Relaxed structures: ScInSi2O7

In ScInSi2O7, every In atom was replaced by Al, Ga, Y or La. Each began in the structure of ScInSi2O7, and the atoms and the lattice relaxed within its symmetry.

ScLaSi2O7 (C2), held on the lattice of ScInSi2O7, relaxed in PBEsol (VASP):
{"group": "C2", "cell": {"a": 6.571, "b": 8.582, "c": 4.717, "beta": 102.66}, "sites": [["La", "2a", 0, 0.2793, 0], ["O", "2b", 0, 0.0639, 0.5], ["O", "4c", 0.1231, 0.4942, 0.2641], ["O", "4c", 0.201, 0.8427, 0.2372], ["O", "4c", 0.2166, 0.647, 0.7619], ["Sc", "2a", 0, 0.6843, 0], ["Si", "4c", 0.2212, 0.0024, 0.4242]]}
